YZrLi2 (Fm-3m)

This crystal was modelled from YZrZn2 (Fm-3m) by replacing Zn by Li.

Method
The geometry is from r2SCAN (our DFT code, 500 eV cutoff) under symmetry constraints. Values from the hybrid HSE06 (our DFT code) follow a separate relaxation.

Computing times, on virtual CPUs of a shared AMD EPYC server
Method | k-points | One run
r2SCAN (our DFT code) | 9×9×9 | 20 s on 1 CPU
r2SCAN+D3(BJ)-ATM (our DFT code) | 9×9×9 | 14 s on 1 CPU
TM (VASP) | 9×9×9 | not given
HSE06 (our DFT code) | 7×7×7 | 30 s on 2 CPUs
HISS (our DFT code) | 7×7×7 | 32 s on 2 CPUs
One run is the wall time to compute the 4-atom cell from scratch, at fixed geometry with those k-points, plus any analysis of its bands, orbitals and charges, which differs between methods.

The plasma energy is the unscreened one, from the bands' slopes on the Fermi surface, which was sampled on a fine grid of its own, and not on the k-mesh. It is not the plasmon's energy, which is shifted by transitions between bands. Among metals that have been measured, Drude fits to optical data mostly come within 10% of such values for simple and noble metals. They are up to about 40% lower for transition metals and their compounds, and lower still for strongly correlated ones. The resistivity is only the part that phonons cause in a perfect, ordered crystal, by the Boltzmann equation with harmonic phonons and no thermal expansion. ABINIT's is scaled to our DFT code's PBEsol plasma energy. In tests, half of 74 compounds measured 1.1 to 2 times r2SCAN's value, or 1.2 to 2.1 times PBEsol's, in part from their defects. A quarter measured more, carbides often several times as much, and a few about a third less than was computed. With a mean free path under about 3 nm a real metal's resistivity begins to saturate. That is left out, and may be why PBEsol puts titanium's and vanadium's about 25% high. Vanadium's is 60% high in r2SCAN, which makes its coupling too strong. HSE06 tends to make a metal's bands too wide and its moments too large, so a GGA is often nearer to measurement.

Properties
Property | Method and value
Formation energy (eV/atom) | r2SCAN gives 0.341, HSE06 gives 0.365
Volume per atom (Å³) | r2SCAN gives 22.34, HSE06 gives 22.17
Resistivity from phonons at 300 K (mean over directions), in μΩ cm | r2SCAN gives 58.3
Drude plasma energy (mean over directions), in eV | r2SCAN gives 3.35

It has no band gap in r2SCAN, and the states at the Fermi level are mainly Zr d and Y d. It has none in HSE06 or HISS either.

Stability
At 0 K, r2SCAN finds no imaginary vibration in a supercell of 108 atoms. In r2SCAN it is unstable against its elements.

Structure
The crystal is cubic (Fm-3m). Its primitive cell in JSON:
{"lattice_angstrom": [[0.0, 3.5484, 3.5484], [3.5484, 0.0, 3.5484], [3.5484, 3.5484, 0.0]], "species": ["Li", "Li", "Y", "Zr"], "fractional": [[0.25, 0.25, 0.25], [0.75, 0.75, 0.75], [0.0, 0.0, 0.0], [0.5, 0.5, 0.5]]}